Crystal record: Zn5Se2Te3 (Cm)

This crystal was built from Cd5Se2Te3 (Cm; itself made from CdTe by substitution) by replacing Cd by Zn.

How was it computed?
Structure relaxed by PBE in the program VASP. Also run on that structure: the hybrid HSE06@PBE (GPAW). Relaxed separately: the machine-learned potential MACE-MPA-0+D3(BJ).

Computing times, on virtual CPUs of a shared server
Method | k-points | One run
PBE (VASP) | 6×6×6 | not given
HSE06@PBE (GPAW) | 3×3×3 | 7.4 min on 4 CPUs
MACE-MPA-0+D3(BJ) | n/a | under 1 s on 1 CPU
One run is the wall time to compute the 10-atom cell from scratch, at fixed geometry with those k-points, plus any analysis of its bands, orbitals and charges, which differs between methods.

Spin-orbit coupling is left out of the properties listed below, though the crystal holds Te.

What does the calculation predict?
Property | Method and value
Band gap (eV) | PBE gives 0.86, HSE06@PBE gives 1.71
Formation energy (eV/atom) | PBE gives −0.547, MACE-MPA-0+D3(BJ) gives −0.491
Volume per atom (Å³) | PBE gives 27.04, MACE-MPA-0+D3(BJ) gives 26.07
Bulk modulus (GPa) | MACE-MPA-0+D3(BJ) gives 55

In PBE the gap is direct; the valence edge is mainly Te p; the conduction edge is mainly Zn s and Te s.

What has been measured?
A sample of this composition has been made, with a cell that fits F-43m (Suthagar et al., 2012).

What is known of its stability?
At 0 K, MACE-MPA-0+D3(BJ) finds no imaginary vibration in a supercell of 80 atoms.

Where are the atoms?
The crystal is monoclinic, Cm (No. 8), with a = 14.081 Å, b = 4.253 Å, c = 10.392 Å, β = 119.7°. Its sites are Se 2a (0.4033, 0, 0.8592), 2a (0.9978, 0, 0.2427); Zn 2a (0.9940, 0, 0.9993), 2a (0.8085, 0, 0.2040), 2a (0.5892, 0, 0.3814), 2a (0.4004, 0, 0.6174), 2a (0.2086, 0, 0.7987); Te 2a (0.7991, 0, 0.4540), 2a (0.5992, 0, 0.6444), 2a (0.1999, 0, 0.0489).